Relaxed structures: CaTa4O11

In CaTa4O11, one Ta atom in 8 (site 2 of 2) was replaced by Zr or Nb. All runs used one cell of 32 atoms, in which the atoms and the lattice relaxed.

CaTa4O11 (P6322), relaxed in r2SCAN+D3(BJ)-ATM:
{"group": "P6_322", "cell": {"a": 6.211, "c": 12.27}, "sites": [["Ca", "2c", "1/3", "2/3", 0.25], ["O", "4f", "1/3", "2/3", 0.0343], ["O", "6g", 0, 0.2461, 0], ["O", "12i", 0.0542, 0.4334, 0.6559], ["Ta", "2d", "1/3", "2/3", 0.75], ["Ta", "6g", 0, 0.3588, 0.5]]}

CaTa4O11 (P6322), relaxed in PBE0:
{"group": "P6_322", "cell": {"a": 6.214, "c": 12.268}, "sites": [["Ca", "2c", "1/3", "2/3", 0.25], ["O", "4f", "1/3", "2/3", 0.0338], ["O", "6g", 0, 0.2459, 0], ["O", "12i", 0.0546, 0.4348, 0.6556], ["Ta", "2d", "1/3", "2/3", 0.75], ["Ta", "6g", 0, 0.3585, 0.5]]}

Zr substituting for Ta (site 2 of 2) in CaTa4O11 (P6322), 1 in 8, spin-polarized, relaxed in HSE06:
32
Lattice="6.3395 0 0 -3.1697 5.3923 0.0082 0 0.0187 12.2726" pbc="T T T"
O 1.667 0 0
Zr 3.945 0 0
O -0.642 1.098 0.045
Ta -2.011 3.506 0.009
O -0.007 3.461 0.382
O 1.62 2.11 1.875
O 4.237 3.028 1.885
O 3.719 0.266 2.024
Ta 3.186 1.784 3.078
Ca 0.009 3.594 3.148
O 4.749 2.081 4.236
O 2.113 3.041 4.239
O 2.537 0.328 4.261
O -0.028 3.618 5.732
Ta 2.15 0.009 6.136
O 4.855 0.009 6.136
O 0.742 1.357 6.143
Ta 1.995 3.469 6.126
O 3.912 4.054 6.138
Ta 5.165 1.941 6.155
O 3.142 1.793 6.549
O -1.057 2.37 8.042
O 1.579 3.33 8.045
O -0.633 5.083 8.02
Ca 3.178 1.817 9.133
Ta 0.017 3.627 9.202
O 0.549 5.145 10.257
O 1.067 2.383 10.396
O -1.55 3.301 10.405
O 3.163 1.95 11.899
O 2.528 4.313 12.236
Ta 1.158 1.905 12.272

Zr substituting for Ta (site 2 of 2) in CaTa4O11 (P6322), 1 in 8, spin-polarized, relaxed in PBEsol (doubtful):
32
Lattice="6.2661 0 0 -3.133 5.37 0.0036 0 0.0082 12.3458" pbc="T T T"
O 1.528 0 0
Zr 3.999 0 0
O -0.738 1.387 0.013
Ta 1.155 1.956 0.017
O -0.006 3.541 0.494
O 1.565 2.032 1.929
O 4.149 3.033 1.921
O 3.748 0.272 2.039
Ta 3.161 1.781 3.083
Ca 0.007 3.575 3.101
O 2.531 0.298 4.278
O 4.719 2.079 4.268
O 2.087 3.023 4.267
O -0.017 3.592 5.763
Ta 2.201 0.004 6.173
O 4.755 0.004 6.173
O 0.75 1.34 6.174
Ta 5.113 1.945 6.187
Ta 1.98 3.433 6.162
O 3.883 4.038 6.175
O 3.116 1.786 6.586
O -1.046 2.355 8.083
O 1.586 3.3 8.081
O -0.603 5.08 8.071
Ca 3.14 1.803 9.249
Ta 0.028 3.598 9.267
O 0.615 5.106 10.31
O 1.016 2.345 10.429
O -1.568 3.346 10.42
O 3.127 1.837 11.855
Ta -1.978 3.422 12.332
O 2.395 3.991 12.337

Zr substituting for Ta (site 2 of 2) in CaTa4O11 (P6322), 1 in 8, spin-polarized, relaxed in r2SCAN:
32
Lattice="6.3406 0 0 -3.1703 5.3986 0.0063 0 0.0143 12.2983" pbc="T T T"
O 1.649 0 0
Zr 3.955 0 0
O -0.656 1.143 0.041
Ta -2.013 3.502 0.007
O -0.006 3.474 0.395
O 1.62 2.107 1.882
O 4.239 3.029 1.891
O 3.728 0.261 2.03
Ta 3.189 1.783 3.085
Ca 0.008 3.594 3.15
O 4.753 2.081 4.245
O 2.114 3.043 4.245
O 2.537 0.323 4.266
O -0.028 3.619 5.742
Ta 2.16 0.007 6.149
O 4.846 0.007 6.149
Ta 1.997 3.471 6.137
O 0.743 1.353 6.154
Ta 5.167 1.942 6.168
O 3.913 4.06 6.15
O 3.143 1.794 6.563
O -0.633 5.09 8.038
O -1.056 2.37 8.059
O 1.583 3.332 8.06
Ca 3.179 1.819 9.155
Ta 0.019 3.63 9.219
O 0.558 5.152 10.275
O 1.068 2.384 10.414
O -1.55 3.306 10.423
O 3.165 1.939 11.909
Ta 1.158 1.911 12.298
O 2.515 4.27 12.263

Zr substituting for Ta (site 2 of 2) in CaTa4O11 (P6322), 1 in 8, spin-polarized, relaxed in r2SCAN+D3(BJ)-ATM:
32
Lattice="6.3291 0 0 -3.1646 5.389 0.0053 0 0.0122 12.2811" pbc="T T T"
O 1.647 0 0
Zr 3.946 0 0
O -0.657 1.143 0.041
Ta -2.01 3.495 0.006
O -0.007 3.468 0.398
O 1.614 2.1 1.881
O 4.23 3.026 1.89
O 3.727 0.257 2.028
Ta 3.184 1.779 3.081
Ca 0.009 3.585 3.141
O 4.749 2.074 4.236
O 2.112 3.04 4.236
O 2.529 0.319 4.257
O -0.027 3.612 5.731
Ta 2.158 0.006 6.141
O 4.835 0.006 6.141
O 0.743 1.352 6.145
Ta 1.993 3.462 6.128
O 3.907 4.049 6.141
Ta 5.157 1.94 6.159
O 3.137 1.789 6.555
O -0.635 5.083 8.029
O -1.053 2.361 8.05
O 1.585 3.327 8.05
Ca 3.173 1.816 9.146
Ta 0.02 3.623 9.206
O 0.562 5.144 10.258
O 1.066 2.375 10.396
O -1.551 3.301 10.406
O 3.157 1.933 11.889
O 2.508 4.259 12.245
Ta 1.154 1.906 12.281

Zr substituting for Ta (site 2 of 2) in CaTa4O11 (P6322), 1 in 8, spin-polarized, relaxed in PBE0:
32
Lattice="6.34 0 0 -3.17 5.3919 0.0082 0 0.0187 12.2718" pbc="T T T"
O 1.669 0 0
Zr 3.945 0 0
O -0.642 1.097 0.044
Ta -2.012 3.507 0.009
O -0.007 3.461 0.382
O 1.619 2.11 1.876
O 4.237 3.028 1.885
O 3.718 0.266 2.024
Ta 3.186 1.784 3.079
Ca 0.009 3.593 3.146
O 4.749 2.082 4.236
O 2.113 3.041 4.238
O 2.538 0.327 4.26
O -0.028 3.618 5.732
Ta 2.15 0.009 6.136
O 4.858 0.009 6.136
O 0.743 1.358 6.142
Ta 1.995 3.469 6.126
O 3.913 4.053 6.138
Ta 5.165 1.942 6.154
O 3.142 1.792 6.548
O -1.057 2.369 8.042
O 1.579 3.329 8.044
O -0.632 5.084 8.02
Ca 3.179 1.817 9.134
Ta 0.016 3.627 9.201
O 0.548 5.145 10.256
O 1.067 2.383 10.395
O -1.551 3.301 10.404
O 3.163 1.95 11.898
O 2.528 4.314 12.236
Ta 1.158 1.904 12.271

Nb substituting for Ta (site 2 of 2) in CaTa4O11 (P6322), 1 in 8, relaxed in HSE06:
32
Lattice="6.2523 0 0 -3.1261 5.3502 -0.001 0 -0.0024 12.257" pbc="T T T"
O 1.47 0 0
Nb 4.053 0 0
O 5.472 1.334 0.007
Ta 1.134 1.924 0.002
O -0.005 3.569 0.415
O 3.694 0.296 1.89
O 1.532 2.037 1.912
O 4.135 3.037 1.909
Ta 3.124 1.793 3.064
Ca -0.001 3.565 3.054
O 2.555 0.291 4.223
O 4.72 2.035 4.216
O 2.115 3.036 4.219
O 0.006 3.572 5.715
Ta 2.218 -0.001 6.129
O 4.765 -0.001 6.129
O 0.78 1.334 6.121
Ta 5.125 1.924 6.124
Ta 1.999 3.423 6.132
O -2.346 4.014 6.135
O 3.132 1.776 6.541
O -1.011 2.312 8.037
O 1.594 3.313 8.04
O -0.571 5.057 8.033
Ca 3.125 1.783 9.202
Ta -0.002 3.554 9.192
O 1.009 2.311 10.347
O -1.594 3.31 10.344
O 0.568 5.052 10.366
O 3.121 1.779 11.841
O 2.346 4.014 12.249
Ta -1.992 3.424 12.254

Nb substituting for Ta (site 2 of 2) in CaTa4O11 (P6322), 1 in 8, relaxed in PBEsol:
32
Lattice="6.2229 0 0 -3.1115 5.3572 0 0 0.0001 12.2902" pbc="T T T"
O 1.501 0 0
Nb 4 0 0
O -0.773 1.335 0.005
Ta 1.132 1.935 0.002
O -0.001 3.571 0.433
O 3.677 0.293 1.904
O 1.521 2.041 1.918
O 4.123 3.037 1.916
Ta 3.11 1.793 3.073
Ca -0.002 3.571 3.064
O 2.542 0.288 4.231
O 4.702 2.041 4.227
O 2.097 3.037 4.229
O 0.003 3.574 5.718
Ta 2.235 0 6.145
O 4.708 0 6.145
O 0.774 1.333 6.142
Ta 5.098 1.936 6.143
Ta 1.987 3.422 6.148
O -2.337 4.025 6.149
O 3.115 1.783 6.572
O -1.014 2.32 8.061
O 1.591 3.316 8.063
O -0.569 5.069 8.059
Ca 3.11 1.786 9.226
Ta -0.002 3.564 9.217
O 1.011 2.32 10.374
O -1.591 3.316 10.372
O 0.565 5.064 10.386
O 3.11 1.786 11.858
Ta -1.98 3.422 12.288
O 2.339 4.022 12.285

Nb substituting for Ta (site 2 of 2) in CaTa4O11 (P6322), 1 in 8, relaxed in r2SCAN:
32
Lattice="6.2451 0 0 -3.1226 5.3724 0.0003 0 0.0007 12.2823" pbc="T T T"
O 1.496 0 0
Nb 4.031 0 0
O -0.771 1.334 0.006
Ta 1.131 1.93 0.002
O -0.002 3.58 0.423
O 3.694 0.296 1.905
O 1.528 2.043 1.916
O 4.133 3.047 1.914
Ta 3.121 1.799 3.072
Ca -0.002 3.581 3.064
O 2.547 0.293 4.23
O 4.717 2.043 4.226
O 2.109 3.047 4.228
O 0.003 3.585 5.726
Ta 2.226 0 6.141
O 4.737 0 6.141
O 0.772 1.331 6.137
Ta 5.122 1.93 6.139
Ta 1.999 3.443 6.144
O 3.895 4.042 6.145
O 3.125 1.788 6.557
O -1.014 2.326 8.055
O 1.595 3.33 8.057
O -0.576 5.08 8.052
Ca 3.121 1.792 9.218
Ta -0.002 3.575 9.211
O 1.01 2.326 10.368
O -1.594 3.331 10.366
O 0.572 5.077 10.378
O 3.121 1.794 11.86
Ta -1.992 3.443 12.281
O 2.351 4.04 12.277

Nb substituting for Ta (site 2 of 2) in CaTa4O11 (P6322), 1 in 8, relaxed in r2SCAN+D3(BJ)-ATM:
32
Lattice="6.232 0 0 -3.116 5.3644 0.0003 0 0.0007 12.2656" pbc="T T T"
O 1.498 0 0
Nb 4.019 0 0
O -0.77 1.333 0.005
Ta 1.129 1.928 0.002
O -0.001 3.574 0.426
O 3.691 0.294 1.905
O 1.521 2.036 1.916
O 4.123 3.047 1.914
Ta 3.114 1.796 3.068
Ca -0.002 3.576 3.06
O 2.537 0.291 4.222
O 4.712 2.036 4.218
O 2.105 3.048 4.22
O 0.003 3.58 5.714
Ta 2.225 0 6.133
O 4.722 0 6.133
O 0.771 1.33 6.129
Ta 5.111 1.929 6.13
Ta 1.995 3.437 6.135
O 3.887 4.035 6.137
O 3.119 1.786 6.552
O -1.011 2.318 8.046
O 1.596 3.329 8.048
O -0.579 5.074 8.044
Ca 3.114 1.789 9.206
Ta -0.002 3.569 9.198
O -1.595 3.33 10.35
O 1.007 2.318 10.352
O 0.575 5.071 10.361
O 3.115 1.791 11.84
Ta -1.987 3.437 12.264
O 2.346 4.032 12.26

Nb substituting for Ta (site 2 of 2) in CaTa4O11 (P6322), 1 in 8, relaxed in PBE0:
32
Lattice="6.2541 0 0 -3.127 5.3506 -0.0011 0 -0.0025 12.2562" pbc="T T T"
O 1.469 0 0
Nb 4.055 0 0
O 5.474 1.334 0.007
Ta 1.135 1.924 0.002
O -0.005 3.57 0.415
O 3.694 0.295 1.89
O 1.533 2.039 1.912
O 4.137 3.037 1.909
Ta 3.125 1.794 3.063
Ca -0.001 3.565 3.054
O 2.556 0.29 4.223
O 4.721 2.036 4.215
O 2.115 3.036 4.218
O 0.006 3.573 5.715
Ta 2.218 -0.001 6.128
O 4.768 -0.001 6.128
O 0.78 1.334 6.12
Ta 5.127 1.925 6.123
Ta 2 3.424 6.132
O -2.347 4.014 6.135
O 3.133 1.776 6.54
O -1.012 2.313 8.037
O 1.594 3.312 8.04
O -0.571 5.058 8.032
Ca 3.126 1.783 9.201
Ta -0.002 3.554 9.192
O 1.01 2.311 10.346
O -1.594 3.31 10.343
O 0.567 5.053 10.365
O 3.122 1.778 11.841
O 2.347 4.014 12.248
Ta -1.993 3.424 12.253
